Relaxed structures: CaMoO4

In CaMoO4, one Mo atom in 4 was replaced by Cr, Ru or Pd. All runs used one cell of 24 atoms, in which the atoms and the lattice relaxed.

Cr substituting for Mo in CaMoO4 (I41/a), 1 in 4, relaxed in r2SCAN (VASP):
24
Lattice="-2.6001 -2.5997 -5.7293 2.6001 2.5997 -5.7293 5.2017 -5.2008 0" pbc="T T T"
O 3.876 -4.431 -9.579
O 1.425 -0.735 -9.503
Ca 0 -2.6 -8.57
Cr 2.6 0 -8.58
O 3.335 -1.175 -7.655
O 1.866 1.174 -7.655
O 3.371 -6.477 -7.637
O 1.832 -3.924 -7.637
O 4.445 -3.921 -6.727
O 0.744 -1.316 -6.644
Mo 0.012 -5.199 -5.729
Mo 5.19 -5.202 -5.729
Ca -2.586 -2.603 -5.73
Ca 2.587 -2.597 -5.73
O 3.879 -5.941 -4.797
O 1.323 -4.459 -4.797
O 3.927 -0.762 -4.75
O 1.274 0.761 -4.75
O 3.927 -3.37 -3.85
O 1.176 -1.866 -3.774
Ca 2.601 -5.2 -2.889
Mo 5.201 -2.601 -2.878
O 3.357 -3.88 -0.998
O 1.857 -1.285 -0.915

Ru substituting for Mo in CaMoO4 (I41/a), 1 in 4, spin-polarized, relaxed in r2SCAN (VASP):
24
Lattice="-2.6132 -2.614 -5.71 2.6132 2.614 -5.71 5.2276 -5.2292 0" pbc="T T T"
O 3.883 -4.441 -9.538
O 1.355 -0.805 -9.527
Ru 2.613 0 -8.558
Ca 0 -2.614 -8.544
O 3.401 -6.497 -7.601
O 1.827 -3.961 -7.601
O 3.421 -1.26 -7.593
O 1.806 1.26 -7.593
O 4.447 -3.954 -6.683
O 0.788 -1.279 -6.663
Ca 2.622 -7.832 -5.71
Ca 2.606 -2.626 -5.71
Mo 0.007 0.005 -5.711
Mo 5.22 -0.005 -5.711
O 3.953 -6.006 -4.756
O 1.275 -4.452 -4.756
O 3.949 -0.791 -4.739
O 1.278 0.791 -4.739
O 3.959 -3.403 -3.828
O 1.259 -1.81 -3.817
Ca 2.614 -5.229 -2.876
Mo 5.227 -2.615 -2.86
O 3.395 -3.89 -0.973
O 1.826 -1.336 -0.953

Pd substituting for Mo in CaMoO4 (I41/a), 1 in 4, relaxed in r2SCAN (VASP):
24
Lattice="-2.6118 -2.614 -5.7231 2.6118 2.614 -5.7231 5.2226 -5.2271 0" pbc="T T T"
O 3.88 -4.442 -9.563
O 1.346 -0.869 -9.572
Ca 0 -2.614 -8.534
O 3.391 -6.495 -7.621
O 1.831 -3.96 -7.621
O 3.492 -1.247 -7.578
O 1.731 1.248 -7.578
O 4.456 -3.952 -6.698
O 0.791 -1.3 -6.661
Ca 2.62 -7.818 -5.724
Ca 2.603 -2.637 -5.724
Mo 0.025 0.001 -5.725
Mo 5.198 -0.001 -5.725
O 3.946 -5.993 -4.786
O 1.276 -4.461 -4.786
O 3.934 -0.792 -4.744
O 1.289 0.793 -4.744
O 3.954 -3.399 -3.84
O 1.265 -1.744 -3.849
Ca 2.611 -5.227 -2.912
Pd 0 -2.614 -2.861
Mo 5.223 -2.613 -2.872
O 3.378 -3.889 -0.975
O 1.82 -1.313 -0.938
